Computed properties of Hf3ZrP4I4 (P3m1)

This crystal was derived from ZrPI (P3m1; itself made from PtSe2 by substitution) by replacing 75% of the Zr by Hf in an ordered pattern.

How was it computed?
Our DFT code relaxed the cell in PBE+D3(BJ), with our DFT code's soft PAW datasets, plane waves to 420 eV, Gaussian smearing of 0.02 eV. That geometry also served for the hybrid HSEsol (VASP). A copy was also relaxed with the machine-learned potential MACE-MPA-0+D3(BJ).

Computing times, on virtual CPUs of a shared Intel Xeon (Granite Rapids) server
Method | k-points | One run
PBE+D3(BJ) (our DFT code) | 4×4×4 | 2.7 min on 1 CPU
HSEsol (VASP) | 3×2×2 | not given
MACE-MPA-0+D3(BJ) | n/a | under 1 s on 1 CPU
One run is the wall time to compute the 12-atom cell from scratch, at fixed geometry with those k-points, plus any analysis of its bands, orbitals and charges, which differs between methods.

Spin-orbit coupling is left out of the properties listed below, though the crystal holds I. The formation energy's elemental references include the I2 molecule and orthorhombic P.

What does the calculation predict?
Property | Method and value
Band gap (eV) | PBE+D3(BJ) gives 1.46, HSEsol gives 2.12
Formation energy (eV/atom) | PBE+D3(BJ) gives −0.922, MACE-MPA-0+D3(BJ) gives −0.937
Volume per atom (Å³) | PBE+D3(BJ) gives 26.20, MACE-MPA-0+D3(BJ) gives 28.07
Mean static permittivity | PBE+D3(BJ) gives 18.6

In PBE+D3(BJ) the gap is direct in this ordered cell; the valence edge is mainly I p and P p.

What is known of its stability?
At 0 K, PBE+D3(BJ) finds no imaginary vibration at the zone centre.

Where are the atoms?
The crystal is trigonal (P3m1). Its primitive cell in POSCAR format:
Hf3ZrP4I4
1.0
0 0 -6.2481
3.811 -6.6008 0
-3.811 -6.6008 0
P Hf Zr I
4 3 1 4
Direct
0.2392 0 0
0.2405 0.9971 0.5015
0.2405 0.5015 0.9971
0.2405 0.5015 0.5015
0.0434 0.8336 0.8336
0.0434 0.8336 0.3327
0.0434 0.3327 0.8336
0.0471 0.3333 0.3333
0.7156 0.1663 0.6674
0.7156 0.1663 0.1663
0.7154 0.6667 0.6667
0.7156 0.6674 0.1663